Relaxed structures: NbMo3S8

Biaxial strain was applied to NbMo3S8 in the (001) plane. Positive strain is tensile. Indices refer to the conventional cell of the ordered crystal (Imm2). On the hexagonal axes of the simpler crystal in which Nb and Mo aren't told apart, (001) is of the type {10-10}. The atoms and the rest of the lattice relaxed, so that the only stress is the imposed one.

NbMo3S8 (Imm2), relaxed in PBE+D3(BJ) (VASP):
{"group": "Imm2", "cell": {"a": 3.189, "b": 23.823, "c": 5.527}, "sites": [["Mo", "2b", 0, 0.5, 0.3355], ["Mo", "4d", 0, 0.25, 0.6666], ["Nb", "2a", 0, 0, 0.3305], ["S", "4d", 0, 0.0653, 0.6713], ["S", "4d", 0, 0.185, 0.3332], ["S", "4d", 0, 0.315, 0.3335], ["S", "4d", 0, 0.4334, 0.6625]]}

NbMo3S8 (Imm2), -1% biaxial strain in the (001) plane, relaxed in PBE+D3(BJ) (VASP):
{"group": "Imm2", "cell": {"a": 3.157, "b": 23.585, "c": 5.543}, "sites": [["Mo", "2b", 0, 0.5, 0.3351], ["Mo", "4d", 0, 0.25, 0.667], ["Nb", "2a", 0, 0, 0.3305], ["S", "4d", 0, 0.0661, 0.6701], ["S", "4d", 0, 0.1843, 0.3343], ["S", "4d", 0, 0.3157, 0.3346], ["S", "4d", 0, 0.4327, 0.6613]]}

NbMo3S8 (Imm2), -0.5% biaxial strain in the (001) plane, relaxed in PBE+D3(BJ) (VASP):
{"group": "Imm2", "cell": {"a": 3.173, "b": 23.704, "c": 5.535}, "sites": [["Mo", "2b", 0, 0.5, 0.6647], ["Mo", "4d", 0, 0.25, 0.3332], ["Nb", "2a", 0, 0, 0.6695], ["S", "4d", 0, 0.0657, 0.3294], ["S", "4d", 0, 0.1847, 0.6662], ["S", "4d", 0, 0.3154, 0.6659], ["S", "4d", 0, 0.4331, 0.3382]]}

NbMo3S8 (Imm2), +0.5% biaxial strain in the (001) plane, relaxed in PBE+D3(BJ) (VASP):
{"group": "Imm2", "cell": {"a": 3.205, "b": 23.942, "c": 5.52}, "sites": [["Mo", "2b", 0, 0.5, 0.6644], ["Mo", "4d", 0, 0.25, 0.3335], ["Nb", "2a", 0, 0, 0.6695], ["S", "4d", 0, 0.065, 0.3282], ["S", "4d", 0, 0.1854, 0.6673], ["S", "4d", 0, 0.3147, 0.667], ["S", "4d", 0, 0.4338, 0.3371]]}

NbMo3S8 (Imm2), +1% biaxial strain in the (001) plane, relaxed in PBE+D3(BJ) (VASP):
{"group": "Imm2", "cell": {"a": 3.221, "b": 24.061, "c": 5.512}, "sites": [["Mo", "2b", 0, 0.5, 0.6643], ["Mo", "4d", 0, 0.25, 0.3336], ["Nb", "2a", 0, 0, 0.6695], ["S", "4d", 0, 0.0646, 0.3276], ["S", "4d", 0, 0.1857, 0.6678], ["S", "4d", 0, 0.3143, 0.6675], ["S", "4d", 0, 0.4342, 0.3365]]}

NbMo3S8 (Imm2), +1% biaxial strain in the (001) plane, other dimensions held, relaxed in PBE+D3(BJ) (VASP):
{"group": "Imm2", "cell": {"a": 3.221, "b": 24.061, "c": 5.527}, "sites": [["Mo", "2b", 0, 0.5, 0.6644], ["Mo", "4d", 0, 0.25, 0.3335], ["Nb", "2a", 0, 0, 0.6696], ["S", "4d", 0, 0.0645, 0.3279], ["S", "4d", 0, 0.1858, 0.6676], ["S", "4d", 0, 0.3142, 0.6673], ["S", "4d", 0, 0.4343, 0.3368]]}
